Computed properties of FePt5Zn4 (P4/mmm)

The starting structure is a calculated one from the Alexandria database (agm003639039).

r2SCAN: meta-GGA DFT (our DFT code), gave the structure
HSE06: hybrid DFT (our DFT code), at the r2SCAN geometry
PBEsol: plane-wave DFT (our DFT code), relaxed for itself

Computing times, on virtual CPUs of a shared AMD EPYC server
Method | k-points | One run
r2SCAN (our DFT code) | 12×12×2 | 82 s on 2 CPUs
r2SCAN (VASP) | 12×12×2 | not given
PBEsol (our DFT code) | 12×12×2 | 88 s on 1 CPU
r2SCAN (our DFT code, second run) | 12×12×2 | 85 s on 1 CPU
HSE06 (our DFT code) | 11×11×2 | 2 min on 12 CPUs
HSE12 (our DFT code) | 11×11×2 | 2 min on 12 CPUs
One run is the wall time to compute the 10-atom cell from scratch, at fixed geometry with those k-points, plus any analysis of its bands, orbitals and charges, which differs between methods.

r2SCAN tends to overstate a metal's moments. HSE06 tends to make a metal's bands too wide and its moments too large, so a GGA is often nearer to measurement. The density of states is a broadened average over interpolated bands, and can be 20% or more from the value at the Fermi level itself. Bulk FePt5Zn4 was computed with parallel spins. At its relaxed geometry under PBEsol, the lower of two antiparallel starts ends within 15 meV per magnetic atom, so the true order is left open.

The crystal is tetragonal (P4/mmm). Its primitive cell in fractional coordinates:
a, b, c = 2.831, 2.831, 17.612 Å; α, β, γ = 90°, 90°, 90°
Fe 0 0 0
Zn 0 0 0.2011
Zn 0 0 0.7989
Zn 0 0 0.4002
Zn 0 0 0.5998
Pt 0.5 0.5 0.5
Pt 0.5 0.5 0.1002
Pt 0.5 0.5 0.8998
Pt 0.5 0.5 0.3004
Pt 0.5 0.5 0.6996

Formation energy (eV/atom): r2SCAN gives −0.566, PBEsol gives −0.488
Spin moment per atom (μB): r2SCAN gives 0.37, HSE06 gives 0.40, PBEsol gives 0.35
Volume per atom (Å³): r2SCAN gives 14.11, PBEsol gives 13.87
Bulk modulus (GPa): PBEsol gives 208
Density of states at E_F (states/eV per atom): r2SCAN gives 0.33, HSE06 gives 0.24, PBEsol gives 0.37
Shear modulus (GPa): PBEsol gives 78

It has no band gap in r2SCAN, and the states at the Fermi level are mainly Fe d and Pt d. It has none in HSE06 or HSE12 either.

At 0 K, PBEsol finds no imaginary vibration at the zone centre.